Relaxed structures: Ag2MnCr2S6

Films of Ag2MnCr2S6 with (010) faces were cut to different thicknesses. Each has the bulk's composition, and bare surfaces. Indices refer to the conventional cell of the ordered crystal (C2/m). The in-plane lattice was held at the bulk's, and all atoms relaxed.

Ag2MnCr2S6 (C2/m), spin-polarized, relaxed in r2SCAN:
{"group": "C2/m", "cell": {"a": 6.039, "b": 10.419, "c": 7.251, "beta": 98.45}, "sites": [["Ag", "4g", 0, 0.1525, 0], ["Cr", "4h", 0, 0.3386, 0.5], ["Mn", "2c", 0, 0, 0.5], ["S", "4i", 0.1428, 0.5, 0.3176], ["S", "8j", 0.1326, 0.165, 0.323]]}

The (010) surface of Ag2MnCr2S6 (C2/m), 5.1 Å film, spin-polarized, relaxed in r2SCAN (doubtful: the cell's symmetry or starting geometry may have kept it from a lower structure):
11
Lattice="7.2344 0.1847 0 -1.0049 5.955 0 0 0 16.3904" pbc="T T F"
S 4.532 2.106 6.482
S 1.698 4.034 6.482
Ag -0.502 2.978 6.766
Cr 3.617 0.092 6.977
S 1.959 1.03 8.195
Mn 3.115 3.07 8.195
S 4.271 5.109 8.195
Cr 3.617 0.092 9.413
Ag -0.502 2.978 9.624
S 4.532 2.106 9.909
S 1.698 4.034 9.909

The (010) surface of Ag2MnCr2S6 (C2/m), 5.1 Å film, spin-polarized, relaxed in PBEsol:
11
Lattice="7.2794 -0.0001 0 -1.1595 5.8108 0 0 0 16.3904" pbc="T T F"
S 4.478 1.992 6.482
S 1.642 3.818 6.482
Ag -0.58 2.905 6.789
Cr 3.64 0 7.042
S 1.954 0.849 8.195
Mn 3.06 2.905 8.195
S 4.166 4.962 8.195
Cr 3.64 0 9.348
Ag -0.58 2.905 9.602
S 4.478 1.992 9.908
S 1.642 3.818 9.908

The (010) surface of Ag2MnCr2S6 (C2/m), 5.1 Å film, spin-polarized, relaxed in HSE06 (doubtful):
11
Lattice="7.3832 -0.017 0 -1.1914 5.9465 0 0 0 16.3904" pbc="T T F"
S 4.532 2.134 6.419
S 1.66 3.795 6.419
Cr 3.692 -0.009 6.677
Ag -0.596 2.973 6.674
S 2.173 0.8 8.195
Mn 3.096 2.965 8.195
S 4.019 5.129 8.195
Cr 3.692 -0.009 9.714
Ag -0.596 2.973 9.717
S 4.532 2.134 9.971
S 1.66 3.795 9.971

The (010) surface of Ag2MnCr2S6 (C2/m), 10.2 Å film, spin-polarized, relaxed in r2SCAN:
22
Lattice="7.2344 0.1847 0 -1.0049 5.955 0 0 0 21.5111" pbc="T T F"
S 4.551 2.202 6.399
S 1.678 3.937 6.399
Cr 3.617 0.092 6.705
Ag -0.502 2.978 6.794
Mn 3.115 3.07 8.051
S 2.121 0.929 8.171
S 4.109 5.211 8.171
Ag -0.502 2.978 9.798
Cr 3.617 0.092 9.878
S 4.523 2.314 9.865
S 1.706 3.826 9.865
S 2.209 0.848 11.646
Cr 3.115 3.07 11.633
S 4.021 5.291 11.646
Ag 0 0 11.713
S 4.611 2.233 13.34
S 1.619 3.906 13.34
Mn 3.617 0.092 13.46
Ag 0 0 14.717
Cr 3.115 3.07 14.806
S 2.181 0.96 15.112
S 4.049 5.18 15.112

The (010) surface of Ag2MnCr2S6 (C2/m), 15.4 Å film, spin-polarized, relaxed in r2SCAN:
33
Lattice="7.2344 0.1847 0 -1.0049 5.955 0 0 0 26.6318" pbc="T T F"
S 4.549 2.202 6.35
S 1.68 3.938 6.35
Cr 3.617 0.092 6.656
Ag -0.502 2.978 6.737
Mn 3.115 3.07 8.012
S 2.123 0.928 8.128
S 4.107 5.212 8.128
Ag -0.502 2.978 9.735
Cr 3.617 0.092 9.823
S 4.523 2.315 9.822
S 1.706 3.824 9.822
S 2.2 0.858 11.598
Cr 3.115 3.07 11.624
S 4.029 5.281 11.598
Ag 0 0 11.705
Mn 3.617 0.092 13.316
S 4.58 2.243 13.316
S 1.649 3.896 13.316
Ag 0 0 14.927
S 2.2 0.858 15.034
Cr 3.115 3.07 15.008
S 4.029 5.281 15.034
Cr 3.617 0.092 16.809
S 4.523 2.315 16.81
S 1.706 3.824 16.81
Ag -0.502 2.978 16.897
S 2.123 0.928 18.504
S 4.107 5.212 18.504
Mn 3.115 3.07 18.62
Ag -0.502 2.978 19.894
Cr 3.617 0.092 19.976
S 4.549 2.202 20.282
S 1.68 3.938 20.282

The (010) surface of Ag2MnCr2S6 (C2/m), 15.4 Å film, spin-polarized, relaxed in PBEsol:
33
Lattice="7.2794 -0.0001 0 -1.1595 5.8108 0 0 0 26.6318" pbc="T T F"
S 4.51 2.093 6.466
S 1.61 3.718 6.466
Cr 3.64 0 6.787
Ag -0.58 2.905 6.876
Mn 3.06 2.905 8.093
S 2.132 0.768 8.231
S 3.988 5.043 8.231
Ag -0.58 2.905 9.802
Cr 3.64 0 9.88
S 4.468 2.213 9.887
S 1.652 3.598 9.887
S 2.219 0.708 11.625
S 3.901 5.103 11.625
Ag 0 0 11.744
Cr 3.06 2.905 11.658
Mn 3.64 0 13.316
S 4.534 2.141 13.316
S 1.586 3.67 13.316
Ag 0 0 14.888
S 2.219 0.708 15.007
Cr 3.06 2.905 14.973
S 3.901 5.103 15.007
S 4.468 2.213 16.745
S 1.652 3.598 16.745
Cr 3.64 0 16.752
Ag -0.58 2.905 16.83
S 2.132 0.768 18.401
S 3.988 5.043 18.401
Mn 3.06 2.905 18.539
Cr 3.64 0 19.845
Ag -0.58 2.905 19.756
S 4.51 2.093 20.166
S 1.61 3.718 20.166

The (010) surface of Ag2MnCr2S6 (C2/m), 15.4 Å film, spin-polarized, relaxed in HSE06:
33
Lattice="7.3832 -0.017 0 -1.1914 5.9465 0 0 0 26.6318" pbc="T T F"
S 4.54 2.134 6.306
S 1.652 3.795 6.306
Cr 3.692 -0.009 6.617
Ag -0.596 2.973 6.588
Mn 3.096 2.965 7.998
S 2.186 0.787 8.105
S 4.006 5.142 8.105
Ag -0.596 2.973 9.712
Cr 3.692 -0.009 9.805
S 4.523 2.244 9.802
S 1.668 3.686 9.802
S 2.259 0.721 11.588
Cr 3.096 2.965 11.613
S 3.933 5.209 11.588
Ag 0 0 11.662
Mn 3.692 -0.009 13.316
S 4.568 2.182 13.316
S 1.624 3.748 13.316
Ag 0 0 14.969
S 2.259 0.721 15.044
Cr 3.096 2.965 15.019
S 3.933 5.209 15.044
Cr 3.692 -0.009 16.827
S 4.523 2.244 16.83
S 1.668 3.686 16.83
Ag -0.596 2.973 16.92
S 2.186 0.787 18.527
S 4.006 5.142 18.527
Mn 3.096 2.965 18.634
Cr 3.692 -0.009 20.015
Ag -0.596 2.973 20.044
S 4.54 2.134 20.325
S 1.652 3.795 20.325
